Relaxed structures: MnCO3

One point defect at a time was put into MnCO3: C vacancy; Mn vacancy. The perfect cell has 40 atoms. Its lattice was held, and the atoms relaxed.

MnCO3 (R-3c), spin-polarized, relaxed in r2SCAN (VASP):
{"group": "R-3c", "cell": {"a": 4.775, "c": 15.513}, "sites": [["C", "6a", 0, 0, 0.25], ["Mn", "6b", 0, 0, 0], ["O", "18e", 0, 0.2705, 0.25]]}

A neutral C vacancy in MnCO3 (R-3c), 40-atom cell, spin-polarized, relaxed in r2SCAN (VASP):
{"group": "R3", "cell": {"a": 9.549, "c": 15.513}, "sites": [["C", "3a", 0, 0, 0.239], ["C", "9b", 0.0005, 0.5062, 0.2499], ["C", "9b", 0.1562, 0.8227, 0.083], ["Mn", "3a", 0, 0, 0.5001], ["Mn", "3a", 0, 0, 0.9926], ["Mn", "9b", 0.154, 0.3385, 0.8291], ["Mn", "9b", 0.1671, 0.3624, 0.347], ["O", "9b", 0.0002, 0.3688, 0.2504], ["O", "9b", 0.0012, 0.647, 0.7523], ["O", "9b", 0.0217, 0.1875, 0.7593], ["O", "9b", 0.0271, 0.8312, 0.5848], ["O", "9b", 0.0428, 0.1967, 0.0843], ["O", "9b", 0.1427, 0.1277, 0.2395], ["O", "9b", 0.1594, 0.6927, 0.5825], ["O", "9b", 0.1782, 0.4685, 0.0794]]}

A neutral C vacancy in MnCO3 (R-3c), 40-atom cell, spin-polarized, relaxed in PBEsol (Quantum ESPRESSO):
{"group": "R3", "cell": {"a": 9.492, "c": 15.397}, "sites": [["C", "3a", 0, 0, 0.2377], ["C", "9b", 0.0004, 0.5053, 0.2504], ["C", "9b", 0.1528, 0.8195, 0.0826], ["Mn", "3a", 0, 0, 0.501], ["Mn", "3a", 0, 0, 0.9931], ["Mn", "9b", 0.1518, 0.3389, 0.8289], ["Mn", "9b", 0.165, 0.3603, 0.3474], ["O", "9b", 0.0012, 0.3671, 0.2506], ["O", "9b", 0.002, 0.652, 0.7524], ["O", "9b", 0.0163, 0.1897, 0.7596], ["O", "9b", 0.0269, 0.8315, 0.5855], ["O", "9b", 0.045, 0.1961, 0.0834], ["O", "9b", 0.1438, 0.1281, 0.2383], ["O", "9b", 0.1618, 0.6935, 0.5831], ["O", "9b", 0.1825, 0.4697, 0.0792]]}

A neutral Mn vacancy in MnCO3 (R-3c), 40-atom cell, spin-polarized, relaxed in r2SCAN (VASP):
{"group": "R-3", "cell": {"a": 9.549, "c": 15.513}, "sites": [["C", "6c", 0, 0, 0.2489], ["C", "18f", 0.0019, 0.5078, 0.2565], ["Mn", "3a", 0, 0, 0], ["Mn", "9d", 0, 0.5, 0.5], ["Mn", "9e", 0, 0.5, 0], ["O", "18f", 0.0073, 0.8684, 0.248], ["O", "18f", 0.0078, 0.3753, 0.2508], ["O", "18f", 0.0243, 0.8224, 0.6026], ["O", "18f", 0.0287, 0.1962, 0.0839]]}

A neutral Mn vacancy in MnCO3 (R-3c), 40-atom cell, spin-polarized, relaxed in PBEsol (Quantum ESPRESSO):
{"group": "R-3", "cell": {"a": 9.492, "c": 15.397}, "sites": [["C", "6c", 0, 0, 0.2484], ["C", "18f", 0.0013, 0.5078, 0.2566], ["Mn", "3a", 0, 0, 0], ["Mn", "9d", 0, 0.5, 0.5], ["Mn", "9e", 0, 0.5, 0], ["O", "18f", 0.0066, 0.8671, 0.2476], ["O", "18f", 0.0075, 0.3745, 0.2504], ["O", "18f", 0.0236, 0.8218, 0.603], ["O", "18f", 0.0271, 0.1944, 0.0839]]}
